Relaxed structures from a DFT study of interstitial Cr in AlSb (F-43m)

They can include metastable forms and reference structures, such as a clean host or a free molecule. Learned potentials proposed many of the starting structures, and made any amorphous part.

A periodic cell (Al27CrSb27, charge +2, atomic moments summing to 3.3 μB), relaxed in r2SCAN+rVV10:
55
Lattice="9.2372 0 -9.2372 0 9.2372 -9.2372 9.2372 9.2372 0" pbc="T T T"
Sb 10.78 10.74 -16.977
Sb 13.818 13.902 -16.984
Sb 16.915 16.944 -16.976
Al 12.328 9.259 -15.397
Al 9.239 12.259 -15.415
Al 15.352 12.404 -15.405
Al 18.459 15.431 -15.433
Sb 10.769 7.7 -13.884
Sb 7.665 10.74 -13.888
Sb 13.85 10.815 -13.896
Sb 10.745 13.83 -13.902
Sb 16.927 13.91 -13.876
Sb 13.817 16.935 -13.906
Al 15.349 9.254 -12.372
Al 12.289 12.316 -12.361
Al 18.41 12.314 -12.363
Al 9.241 9.259 -12.338
Al 15.336 15.4 -12.34
Sb 10.796 4.554 -10.86
Sb 7.679 7.69 -10.779
Sb 13.823 7.703 -10.822
Sb 16.922 10.74 -10.828
Sb 4.567 10.813 -10.85
Sb 10.74 10.816 -10.813
Sb 13.833 13.831 -10.821
Sb 7.664 13.902 -10.829
Sb 10.763 16.935 -10.819
Al 9.264 6.03 -9.351
Al 15.371 6.192 -9.277
Al 12.259 9.255 -9.312
Al 6.119 9.382 -9.295
Al 15.34 12.258 -9.308
Al 9.244 12.404 -9.298
Al 12.329 15.4 -9.303
Al 12.305 3.079 -9.238
Cr 7.66 7.605 -7.769
Sb 10.69 7.688 -7.757
Sb 7.672 4.536 -7.747
Sb 4.659 7.688 -7.721
Sb 13.809 10.739 -7.739
Sb 7.684 10.89 -7.729
Sb 10.779 13.909 -7.726
Al 12.256 6.155 -6.183
Al 15.365 9.222 -6.204
Al 9.236 9.355 -6.167
Al 12.284 12.311 -6.237
Al 6.09 6.03 -6.13
Sb 7.668 7.688 -4.699
Sb 4.557 4.553 -4.62
Sb 10.784 10.809 -4.624
Al 6.18 3.079 -3.112
Al 3.062 6.166 -3.117
Al 9.244 6.156 -3.138
Al 12.297 9.218 -3.118
Al 9.225 9.223 -0.038

A periodic cell (Al27CrSb27, charge +1, atomic moments summing to 3.8 μB), relaxed in r2SCAN+rVV10:
55
Lattice="9.2372 0 -9.2372 0 9.2372 -9.2372 9.2372 9.2372 0" pbc="T T T"
Sb 10.781 10.814 -16.95
Sb 13.864 13.897 -16.946
Sb 16.933 16.999 -16.948
Al 12.33 9.286 -15.408
Al 15.402 12.354 -15.416
Al 18.456 15.432 -15.419
Sb 10.763 7.745 -13.898
Sb 13.863 10.825 -13.874
Sb 10.783 13.913 -13.862
Sb 16.93 13.898 -13.877
Sb 13.861 17 -13.877
Sb 7.758 10.784 -13.811
Al 15.386 15.429 -12.353
Al 9.227 3.123 -12.341
Al 12.241 6.274 -12.256
Al 9.289 9.219 -12.259
Al 15.399 9.293 -12.336
Al 12.333 12.366 -12.342
Sb 10.765 4.639 -10.78
Sb 7.659 7.733 -10.788
Sb 13.885 7.745 -10.779
Sb 4.618 10.837 -10.805
Sb 16.94 10.821 -10.787
Sb 10.773 10.86 -10.793
Sb 7.707 13.917 -10.796
Sb 13.852 13.911 -10.79
Sb 10.785 16.995 -10.792
Al 9.241 0.045 -9.251
Al 6.149 3.12 -9.267
Al 3.079 6.215 -9.256
Al 9.275 6.249 -9.291
Al 12.235 9.212 -9.312
Al 6.152 9.305 -9.25
Al 12.326 3.12 -9.241
Al 15.406 6.194 -9.234
Al 9.231 12.378 -9.238
Sb 13.78 10.774 -7.787
Sb 7.748 4.679 -7.747
Sb 4.624 7.748 -7.719
Sb 10.771 7.731 -7.672
Sb 7.705 10.824 -7.713
Sb 10.787 13.917 -7.713
Al 6.157 0.064 -6.178
Al 9.266 3.115 -6.16
Al 3.086 3.152 -6.164
Al 6.192 6.248 -6.186
Al 12.341 6.191 -6.163
Al 9.246 9.308 -6.16
Cr 6.08 3.123 -6.126
Sb 4.578 4.783 -4.581
Sb 7.719 7.757 -4.622
Sb 10.799 10.841 -4.628
Al 3.085 0.048 -3.096
Al 6.154 3.151 -3.091
Al 9.251 6.214 -3.087

A periodic cell (Al27CrSb27, charge +1, atomic moments summing to 3.8 μB), relaxed in r2SCAN+rVV10:
55
Lattice="9.2372 0 -9.2372 0 9.2372 -9.2372 9.2372 9.2372 0" pbc="T T T"
Sb 13.845 13.852 -16.954
Sb 16.921 16.93 -16.958
Sb 10.756 10.767 -16.934
Al 12.284 9.238 -15.383
Al 15.361 12.312 -15.408
Sb 7.676 10.774 -13.869
Sb 13.846 10.769 -13.864
Sb 10.757 13.844 -13.871
Sb 16.979 13.82 -13.924
Sb 13.837 16.926 -13.899
Sb 10.757 7.691 -13.848
Al 15.462 15.315 -12.413
Al 12.302 6.154 -12.317
Al 9.215 9.247 -12.332
Al 12.293 12.306 -12.342
Al 18.468 12.31 -12.312
Cr 4.721 7.769 -10.954
Sb 10.761 4.616 -10.786
Sb 7.687 7.691 -10.775
Sb 13.843 7.696 -10.791
Sb 4.601 10.778 -10.774
Sb 10.766 10.769 -10.79
Sb 16.925 10.77 -10.796
Sb 7.682 13.858 -10.787
Sb 13.861 13.851 -10.812
Sb 10.765 16.942 -10.803
Al 12.306 9.23 -9.255
Al 9.24 12.327 -9.274
Al 12.279 3.073 -9.227
Al 9.221 6.128 -9.226
Al 18.461 9.241 -9.243
Al 6.199 9.29 -9.151
Al 15.397 12.306 -9.245
Al 12.303 15.383 -9.231
Sb 7.678 4.605 -7.696
Sb 4.619 7.703 -7.674
Sb 10.766 7.694 -7.718
Sb 7.738 10.818 -7.67
Sb 13.844 10.771 -7.721
Sb 10.773 13.855 -7.72
Al 9.219 3.066 -6.166
Al 12.281 6.128 -6.184
Al 0.012 6.182 -6.195
Al 9.23 9.203 -6.166
Al 15.395 9.243 -6.184
Al 12.333 12.33 -6.192
Al 6.153 6.13 -6.143
Sb 10.739 10.82 -4.685
Sb 4.599 4.608 -4.609
Sb 7.683 7.694 -4.623
Al 12.236 9.303 -3.161
Al 6.155 3.071 -3.088
Al 9.223 6.14 -3.1
Al 6.145 9.231 -3.088
Al 6.141 6.157 -0.016

A periodic cell (Al27CrSb27, atomic moments summing to 3.5 μB), relaxed in r2SCAN+rVV10:
55
Lattice="9.2372 0 -9.2372 0 9.2372 -9.2372 9.2372 9.2372 0" pbc="T T T"
Al 9.22 9.248 -18.399
Al 12.345 12.32 -18.42
Sb 10.771 10.817 -16.859
Sb 13.863 13.882 -16.924
Sb 16.923 16.928 -16.916
Al 12.317 9.239 -15.361
Al 6.171 9.256 -15.386
Al 9.218 12.322 -15.347
Sb 16.896 13.901 -13.893
Sb 13.877 16.924 -13.876
Sb 10.784 7.697 -13.826
Sb 7.702 10.776 -13.832
Sb 13.856 10.793 -13.834
Sb 10.776 13.874 -13.833
Al 18.406 12.373 -12.372
Al 6.156 6.173 -12.289
Al 3.162 9.232 -12.345
Al 9.243 9.239 -12.294
Al 15.398 9.244 -12.302
Al 6.184 12.322 -12.319
Al 12.318 12.334 -12.296
Sb 10.76 4.645 -10.769
Sb 7.708 7.698 -10.757
Sb 13.855 7.712 -10.764
Sb 4.677 10.814 -10.767
Sb 10.782 10.788 -10.761
Sb 16.942 10.805 -10.764
Sb 7.714 13.874 -10.772
Sb 13.86 13.872 -10.757
Sb 10.791 16.994 -10.763
Al 6.166 3.099 -9.204
Al 3.092 6.188 -9.218
Al 9.229 6.155 -9.203
Al 6.173 9.238 -9.222
Al 12.323 9.251 -9.22
Al 9.25 12.336 -9.228
Sb 7.699 4.632 -7.657
Sb 4.625 7.726 -7.674
Sb 10.777 7.715 -7.687
Sb 7.714 10.791 -7.691
Sb 13.867 10.79 -7.683
Sb 10.793 13.87 -7.687
Al 0.027 6.175 -6.155
Al 12.296 6.16 -6.151
Al 6.146 12.306 -6.166
Al 3.111 3.099 -6.144
Al 6.159 6.175 -6.139
Al 9.24 9.245 -6.142
Sb 4.64 4.636 -4.599
Sb 7.702 7.715 -4.603
Sb 10.783 10.809 -4.607
Al 3.092 6.151 -3.064
Al 9.248 6.188 -3.062
Cr 1.603 1.703 -1.577
Al 6.164 6.162 -0.012

A periodic cell (Al27CrSb27, atomic moments summing to 3.5 μB), relaxed in r2SCAN+rVV10:
55
Lattice="9.2372 0 -9.2372 0 9.2372 -9.2372 9.2372 9.2372 0" pbc="T T T"
Sb 10.815 10.764 -16.98
Sb 13.883 13.864 -16.97
Sb 16.972 16.949 -16.966
Al 6.199 9.247 -15.421
Al 12.36 15.403 -15.424
Sb 10.798 7.739 -13.887
Sb 7.765 10.787 -13.859
Sb 13.889 10.792 -13.887
Sb 10.801 13.868 -13.902
Sb 16.965 13.868 -13.884
Sb 13.89 16.954 -13.881
Al 12.365 12.351 -12.357
Al 6.201 6.174 -12.345
Al 9.311 9.252 -12.298
Al 12.27 6.271 -12.229
Sb 10.806 4.627 -10.795
Sb 7.724 7.738 -10.81
Sb 13.914 7.756 -10.771
Sb 4.635 10.765 -10.81
Sb 10.823 10.84 -10.792
Sb 16.973 10.772 -10.823
Sb 7.717 13.868 -10.82
Sb 13.899 13.881 -10.797
Sb 10.785 16.921 -10.827
Al 6.246 3.115 -9.284
Al 3.103 6.176 -9.27
Al 9.371 6.266 -9.33
Al 12.339 9.27 -9.27
Al 9.257 12.351 -9.25
Al 6.19 15.399 -9.26
Al 6.175 9.241 -9.25
Sb 7.868 4.716 -7.857
Sb 4.648 7.689 -7.722
Sb 10.838 7.754 -7.697
Sb 7.724 10.79 -7.731
Sb 13.89 10.828 -7.726
Sb 10.817 13.879 -7.712
Al 9.293 3.097 -6.251
Al 6.13 6.052 -6.232
Al 0.03 6.172 -6.175
Al 3.129 9.243 -6.192
Al 9.232 9.236 -6.175
Al 6.188 12.328 -6.191
Al 3.099 3.118 -6.126
Cr 6.242 3.323 -6.121
Sb 7.67 7.654 -4.707
Sb 10.788 10.775 -4.64
Sb 4.51 4.729 -4.496
Al 0.03 3.094 -3.105
Al 6.128 3.1 -3.095
Al 9.238 6.167 -3.146
Al 6.202 9.234 -3.14
Al 12.327 9.233 -3.107
Al 3.111 3.08 -0.033
Al 9.273 9.235 -0.046

A periodic cell (Al27CrSb27, charge -1, atomic moments summing to 3.6 μB), relaxed in r2SCAN+rVV10:
55
Lattice="9.2372 0 -9.2372 0 9.2372 -9.2372 9.2372 9.2372 0" pbc="T T T"
Sb 16.806 16.957 -17.073
Sb 10.714 10.789 -16.993
Sb 13.78 13.856 -16.901
Al 18.406 15.487 -15.471
Al 12.257 9.275 -15.437
Al 15.304 12.293 -15.367
Sb 10.724 7.722 -13.922
Sb 7.656 10.788 -13.928
Sb 13.782 10.774 -13.851
Sb 10.735 13.884 -13.913
Sb 16.88 13.903 -13.874
Sb 13.821 16.981 -13.88
Al 12.292 6.25 -12.352
Al 9.213 9.276 -12.385
Al 12.282 12.362 -12.358
Al 9.217 3.144 -12.333
Al 15.342 9.268 -12.335
Al 15.358 15.442 -12.328
Sb 10.793 10.776 -10.852
Sb 7.747 13.859 -10.867
Sb 10.778 4.679 -10.805
Sb 7.686 7.75 -10.813
Sb 13.805 7.772 -10.836
Sb 4.608 10.843 -10.803
Sb 16.912 10.816 -10.825
Sb 13.833 13.89 -10.808
Sb 10.767 16.983 -10.828
Al 9.228 6.208 -9.267
Al 18.423 9.241 -9.278
Al 6.134 9.277 -9.275
Al 12.31 9.27 -9.298
Al 9.273 12.3 -9.336
Al 15.373 12.342 -9.271
Al 12.313 15.444 -9.286
Al 12.285 3.108 -9.244
Al 7.516 13.988 -7.875
Sb 10.767 13.907 -7.76
Sb 7.668 4.668 -7.741
Sb 4.593 7.751 -7.725
Sb 10.769 7.752 -7.729
Sb 7.679 10.815 -7.727
Sb 13.819 10.82 -7.729
Al 3.074 3.149 -6.187
Al 9.197 3.099 -6.211
Al 6.14 6.208 -6.184
Al 12.277 6.19 -6.17
Al 15.367 9.244 -6.22
Al 9.225 9.272 -6.18
Sb 10.754 10.848 -4.654
Sb 4.606 4.682 -4.627
Sb 7.674 7.751 -4.639
Al 3.065 0.071 -3.109
Al 6.169 3.111 -3.122
Al 9.239 6.191 -3.135
Cr 6.004 6.081 -0.173

A periodic cell (Al27CrSb27, charge -1, atomic moments summing to 2.8 μB), relaxed in r2SCAN+rVV10:
55
Lattice="9.2372 0 -9.2372 0 9.2372 -9.2372 9.2372 9.2372 0" pbc="T T T"
Sb 16.801 16.943 -17.078
Sb 10.71 10.778 -16.988
Sb 13.739 13.869 -16.893
Al 18.415 15.492 -15.47
Al 12.256 9.262 -15.436
Al 15.22 12.309 -15.335
Sb 10.745 7.699 -13.902
Sb 7.659 10.779 -13.932
Sb 10.731 13.875 -13.907
Sb 16.858 13.921 -13.886
Sb 13.81 16.982 -13.883
Sb 13.784 10.73 -13.816
Al 9.213 9.263 -12.39
Al 12.29 12.358 -12.354
Al 9.201 3.151 -12.341
Al 6.109 6.212 -12.322
Al 12.317 6.232 -12.33
Al 15.36 9.228 -12.3
Sb 10.828 10.733 -10.857
Sb 7.742 13.873 -10.895
Sb 10.76 4.682 -10.805
Sb 13.871 7.686 -10.774
Sb 7.674 7.768 -10.807
Sb 16.919 10.814 -10.822
Sb 4.589 10.867 -10.817
Sb 13.84 13.889 -10.808
Sb 10.764 16.983 -10.834
Al 9.307 12.311 -9.419
Al 3.088 6.211 -9.3
Al 9.216 6.218 -9.268
Al 12.347 9.23 -9.284
Al 18.424 9.228 -9.275
Al 6.122 9.319 -9.286
Al 15.376 12.342 -9.273
Al 12.261 3.111 -9.239
Sb 10.762 13.921 -7.787
Al 7.572 13.984 -7.826
Sb 7.669 4.668 -7.74
Sb 4.603 7.765 -7.736
Sb 10.739 7.777 -7.726
Sb 13.827 10.817 -7.728
Sb 7.657 10.911 -7.749
Al 9.196 3.096 -6.211
Al 3.068 3.151 -6.208
Al 6.141 6.217 -6.193
Al 12.239 6.204 -6.165
Al 15.37 9.231 -6.22
Al 9.21 9.343 -6.197
Sb 7.682 7.775 -4.669
Sb 10.757 10.868 -4.651
Sb 4.606 4.681 -4.649
Al 9.237 6.204 -3.16
Al 3.06 0.072 -3.112
Al 6.168 3.112 -3.142
Cr 6.055 5.988 -0.103

A periodic cell (Al27CrSb27, charge -2, atomic moments summing to 3.2 μB), relaxed in r2SCAN+rVV10:
55
Lattice="9.2372 0 -9.2372 0 9.2372 -9.2372 9.2372 9.2372 0" pbc="T T T"
Sb 16.777 16.947 -17.101
Sb 10.718 10.792 -16.991
Sb 13.782 13.894 -16.908
Al 12.236 9.249 -15.429
Al 15.308 12.336 -15.359
Sb 10.647 7.657 -14.003
Sb 7.653 10.792 -13.924
Sb 13.776 10.778 -13.873
Sb 10.736 13.891 -13.903
Sb 13.833 16.97 -13.86
Sb 16.87 13.892 -13.806
Al 12.25 6.256 -12.396
Al 9.221 9.25 -12.412
Al 12.288 12.356 -12.357
Al 9.209 3.13 -12.3
Al 6.135 6.198 -12.286
Al 15.331 9.274 -12.342
Sb 13.762 7.775 -10.881
Sb 10.769 10.783 -10.864
Sb 7.721 13.902 -10.855
Sb 10.782 4.679 -10.801
Sb 7.694 7.772 -10.795
Sb 16.924 10.785 -10.811
Sb 4.611 10.854 -10.795
Sb 13.852 13.874 -10.797
Sb 10.788 16.968 -10.808
Al 3.128 6.195 -9.273
Al 9.236 6.214 -9.261
Al 6.154 9.309 -9.256
Al 12.303 9.277 -9.314
Al 9.281 12.342 -9.335
Al 15.386 12.321 -9.261
Al 12.292 3.123 -9.227
Al 7.468 14.031 -7.935
Sb 10.841 13.892 -7.775
Sb 7.673 4.671 -7.737
Sb 4.618 7.771 -7.716
Sb 10.771 7.77 -7.723
Sb 13.836 10.788 -7.722
Sb 7.69 10.859 -7.717
Al 9.095 15.338 -6.313
Al 3.111 3.132 -6.2
Al 9.203 3.101 -6.203
Al 6.15 6.214 -6.172
Al 12.27 6.195 -6.163
Al 15.384 9.217 -6.214
Al 9.229 9.297 -6.18
Sb 4.609 4.68 -4.626
Sb 7.687 7.77 -4.636
Sb 10.768 10.86 -4.642
Al 3.071 0.066 -3.099
Al 6.178 3.122 -3.114
Al 9.24 6.195 -3.129
Cr 5.954 6.112 -0.2
Al 9.193 9.215 -0.021

A periodic cell (Al27CrSb27, charge -2), relaxed in r2SCAN+rVV10:
55
Lattice="9.2372 0 -9.2372 0 9.2372 -9.2372 9.2372 9.2372 0" pbc="T T T"
Sb 13.873 14.089 -17.119
Sb 10.788 10.854 -16.967
Sb 16.934 17.018 -16.938
Al 12.286 9.28 -15.414
Sb 10.727 7.724 -13.921
Sb 13.834 10.834 -13.906
Sb 7.683 10.856 -13.852
Sb 10.768 13.907 -13.877
Sb 16.869 13.861 -13.872
Sb 13.845 16.973 -13.862
Al 15.303 9.212 -12.369
Al 9.238 9.282 -12.356
Al 12.292 12.327 -12.352
Al 18.396 12.299 -12.353
Al 15.381 15.41 -12.322
Sb 13.772 7.623 -10.879
Sb 10.728 4.61 -10.849
Sb 7.693 7.733 -10.817
Sb 16.889 10.731 -10.821
Sb 4.606 10.817 -10.8
Sb 10.746 10.834 -10.802
Sb 13.846 13.867 -10.798
Sb 7.525 14.091 -10.771
Sb 10.78 16.974 -10.796
Al 12.339 3.161 -9.255
Al 9.225 6.166 -9.283
Cr 15.376 6.449 -9.267
Al 6.139 9.243 -9.266
Al 12.285 9.21 -9.34
Al 15.375 12.292 -9.272
Al 9.114 12.383 -9.308
Al 12.319 15.408 -9.263
Al 9.254 0.045 -9.243
Al 7.426 14.145 -7.98
Sb 13.826 10.735 -7.753
Sb 10.767 13.864 -7.772
Sb 7.667 4.63 -7.741
Sb 4.59 7.727 -7.714
Sb 10.762 7.71 -7.738
Sb 7.677 10.755 -7.728
Al 6.099 12.384 -6.291
Al 9.23 3.122 -6.178
Al 6.128 6.167 -6.181
Al 12.316 6.184 -6.186
Al 9.198 9.213 -6.213
Al 12.291 12.301 -6.249
Al 9.206 15.392 -6.193
Al 6.161 0.05 -6.145
Sb 4.56 4.611 -4.679
Sb 10.731 10.787 -4.677
Sb 7.675 7.712 -4.646
Al 2.992 6.16 -3.179
Al 6.152 3.162 -3.066
Al 9.224 6.184 -3.091
Al 12.296 9.282 -3.109

A periodic cell (Al27CrSb27, charge -2, atomic moments summing to 2.3 μB), relaxed in r2SCAN+rVV10:
55
Lattice="9.2372 0 -9.2372 0 9.2372 -9.2372 9.2372 9.2372 0" pbc="T T T"
Sb 10.716 10.813 -16.961
Sb 13.833 13.834 -17
Sb 16.846 16.995 -17.033
Al 12.242 9.258 -15.422
Al 15.346 12.287 -15.401
Sb 10.69 7.677 -13.954
Sb 7.681 10.832 -13.889
Sb 13.766 10.813 -13.884
Sb 10.726 13.944 -13.881
Sb 16.879 13.878 -13.852
Sb 13.851 16.965 -13.896
Al 12.274 6.218 -12.384
Al 9.242 9.27 -12.389
Al 15.339 9.305 -12.377
Al 12.271 12.382 -12.361
Al 9.217 3.119 -12.333
Al 6.15 6.199 -12.319
Sb 13.811 7.759 -10.907
Sb 10.785 4.652 -10.808
Sb 7.706 7.756 -10.808
Sb 4.588 10.781 -10.818
Sb 10.757 10.831 -10.843
Sb 16.917 10.802 -10.822
Sb 13.854 13.893 -10.808
Sb 7.545 13.955 -10.773
Sb 10.757 16.971 -10.801
Al 3.105 6.202 -9.277
Al 9.248 6.2 -9.272
Cr 15.213 6.264 -9.286
Al 6.152 9.268 -9.261
Al 12.312 9.271 -9.331
Al 18.446 9.263 -9.261
Al 15.389 12.343 -9.267
Al 9.189 12.367 -9.308
Al 7.43 14.052 -7.925
Sb 10.814 13.883 -7.789
Sb 7.679 4.677 -7.732
Sb 10.807 7.734 -7.741
Sb 4.603 7.758 -7.712
Sb 7.705 10.791 -7.722
Sb 13.842 10.791 -7.742
Al 9.148 15.377 -6.286
Al 6.161 0.038 -6.186
Al 9.216 3.13 -6.18
Al 6.14 6.206 -6.168
Al 12.322 6.152 -6.2
Al 9.245 9.232 -6.199
Al 12.326 12.354 -6.222
Sb 10.759 10.828 -4.67
Sb 4.598 4.649 -4.643
Sb 7.682 7.758 -4.635
Al 6.138 3.096 -3.091
Al 9.174 6.181 -3.07
Al 12.281 9.25 -3.136
Al 3.051 3.062 -0.022

A periodic cell (Al27CrSb27, charge -3, atomic moments summing to 3 μB), relaxed in r2SCAN+rVV10:
55
Lattice="9.2372 0 -9.2372 0 9.2372 -9.2372 9.2372 9.2372 0" pbc="T T T"
Sb 16.825 16.966 -17.065
Sb 10.734 10.824 -16.983
Sb 13.818 13.951 -16.978
Al 12.229 9.26 -15.421
Al 15.319 12.364 -15.408
Sb 10.65 7.665 -14.007
Sb 7.664 10.8 -13.913
Sb 13.788 10.811 -13.906
Sb 10.74 13.905 -13.894
Sb 13.845 16.965 -13.861
Sb 16.867 13.879 -13.802
Al 12.237 6.24 -12.406
Al 9.239 9.249 -12.413
Al 15.315 9.282 -12.364
Al 12.28 12.346 -12.362
Al 9.206 3.121 -12.298
Al 6.142 6.192 -12.284
Sb 13.737 7.785 -10.908
Sb 10.747 10.806 -10.852
Sb 10.781 4.668 -10.801
Sb 7.702 7.767 -10.797
Sb 4.616 10.83 -10.795
Sb 16.916 10.773 -10.814
Sb 7.672 13.918 -10.834
Sb 13.844 13.871 -10.798
Sb 10.778 16.972 -10.794
Cr 15.237 6.236 -9.433
Al 3.118 6.193 -9.262
Al 9.241 6.203 -9.263
Al 12.284 9.276 -9.321
Al 15.383 12.314 -9.263
Al 9.243 12.351 -9.316
Al 12.321 3.123 -9.232
Al 18.451 9.24 -9.242
Al 6.16 9.28 -9.247
Al 7.421 14.051 -7.975
Sb 10.839 13.875 -7.771
Sb 7.674 4.661 -7.732
Sb 4.612 7.768 -7.708
Sb 10.778 7.752 -7.72
Sb 7.686 10.835 -7.707
Sb 13.839 10.77 -7.727
Al 9.098 15.318 -6.306
Al 3.111 3.115 -6.201
Al 9.217 3.098 -6.188
Al 6.142 6.203 -6.17
Al 12.291 6.179 -6.169
Al 15.397 9.221 -6.199
Al 9.22 9.26 -6.182
Sb 4.606 4.667 -4.625
Sb 7.68 7.749 -4.622
Sb 10.756 10.845 -4.647
Al 3.062 0.049 -3.105
Al 6.172 3.109 -3.101
Al 9.235 6.181 -3.105

A periodic cell (Al64CrSb64, atomic moments summing to 3.5 μB), relaxed in r2SCAN+rVV10:
129
Lattice="-12.3163 0 12.3163 0 12.3163 12.3163 -12.3163 12.3163 0" pbc="T T T"
Al -0.009 0.012 0.007
Al -6.161 6.154 0.015
Al -3.075 0.013 3.073
Al -6.153 3.078 3.083
Al -0.008 3.082 3.072
Al -3.08 6.158 3.088
Al -6.174 9.235 3.087
Al -9.242 12.32 3.088
Sb -4.617 4.62 4.627
Sb -7.702 7.691 4.63
Sb -10.777 10.779 4.619
Sb -13.851 13.863 4.621
Al -9.231 3.068 6.165
Al -6.156 6.157 6.167
Al -9.236 9.242 6.159
Al -3.08 9.238 6.166
Al -18.456 12.314 6.156
Al -12.308 12.32 6.154
Al -6.159 12.32 6.162
Al -15.388 15.4 6.162
Sb -7.692 4.614 7.703
Sb -10.767 7.691 7.692
Sb -4.614 7.699 7.705
Sb -13.847 10.774 7.681
Sb -7.694 10.78 7.701
Sb -16.927 13.861 7.7
Sb -10.766 13.864 7.693
Sb -13.849 16.946 7.702
Al -12.314 3.077 9.241
Al -15.382 6.15 9.232
Al -9.229 6.157 9.238
Al -12.311 9.234 9.222
Al -6.151 9.242 9.24
Al -15.397 12.294 9.219
Al -9.233 12.32 9.236
Al -18.471 15.392 9.241
Al -12.329 15.378 9.229
Al -15.388 18.481 9.243
Al -18.461 9.233 9.25
Al -21.557 12.314 9.256
Al -9.285 18.437 9.317
Al -12.31 21.556 9.257
Sb -10.768 4.619 10.777
Sb -13.843 7.694 10.765
Sb -7.686 7.698 10.777
Sb -16.935 10.766 10.776
Sb -10.771 10.772 10.768
Sb -4.612 10.784 10.778
Sb -13.868 13.837 10.768
Sb -20.012 13.86 10.784
Sb -7.69 13.861 10.773
Sb -16.925 16.935 10.774
Sb -10.811 16.902 10.809
Sb -13.855 20.022 10.787
Al -15.398 3.093 12.315
Al -12.31 6.157 12.312
Al -15.402 9.211 12.308
Al -9.227 9.238 12.312
Al -3.073 9.247 12.322
Al -18.493 12.294 12.314
Al -12.319 12.304 12.308
Al -6.152 12.318 12.318
Al -21.549 15.401 12.324
Al -15.399 15.381 12.313
Al -9.228 15.382 12.328
Al -18.462 18.477 12.314
Al -12.329 18.479 12.332
Al -9.267 21.554 12.336
Sb -13.872 10.767 13.84
Sb -16.945 13.837 13.844
Sb -13.857 4.633 13.854
Sb -16.944 7.698 13.872
Sb -10.765 7.698 13.85
Sb -20.031 10.774 13.865
Sb -7.686 10.771 13.858
Sb -10.781 13.845 13.853
Sb -23.091 13.864 13.86
Sb -4.616 13.869 13.851
Sb -20.006 16.95 13.859
Sb -13.861 16.924 13.851
Sb -7.699 16.931 13.864
Sb -16.924 20.018 13.854
Sb -10.787 20.014 13.865
Sb -13.853 23.105 13.862
Al -12.332 9.223 15.376
Al -15.404 12.305 15.392
Al -9.22 12.322 15.387
Al -18.483 15.379 15.382
Al -12.317 15.39 15.395
Al -21.554 18.474 15.401
Al -15.38 18.478 15.384
Al -9.242 18.473 15.398
Al -18.453 21.556 15.4
Al -12.317 21.552 15.394
Sb -13.855 7.699 16.946
Sb -16.942 10.772 16.941
Sb -10.814 10.807 16.898
Sb -13.859 13.844 16.93
Sb -20.019 13.864 16.946
Sb -7.685 13.852 16.942
Sb -23.099 16.94 16.925
Sb -16.905 16.903 16.902
Sb -10.773 16.923 16.939
Sb -20.011 20.022 16.948
Sb -13.846 20.013 16.924
Sb -16.919 23.104 16.929
Al -9.289 9.292 18.424
Al -18.393 18.441 18.429
Al -15.374 21.555 18.443
Al -12.325 12.323 18.491
Al -21.562 15.414 18.468
Al -15.385 15.382 18.482
Al -24.624 18.471 18.472
Al -12.314 18.472 18.469
Sb -13.853 10.771 20.025
Sb -16.94 13.862 20.022
Sb -10.77 13.852 20.027
Sb -13.849 16.93 20.011
Sb -20.02 16.969 20.012
Sb -23.079 20.018 20.017
Cr -19.988 20.045 20.033
Sb -16.882 20.027 19.993
Sb -20.027 23.119 20.002
Al -15.391 12.321 21.557
Al -18.472 15.414 21.557
Sb -13.862 13.87 23.098
Sb -16.937 16.954 23.092
Sb -20.037 20.024 23.143
Sb -23.1 23.104 23.109
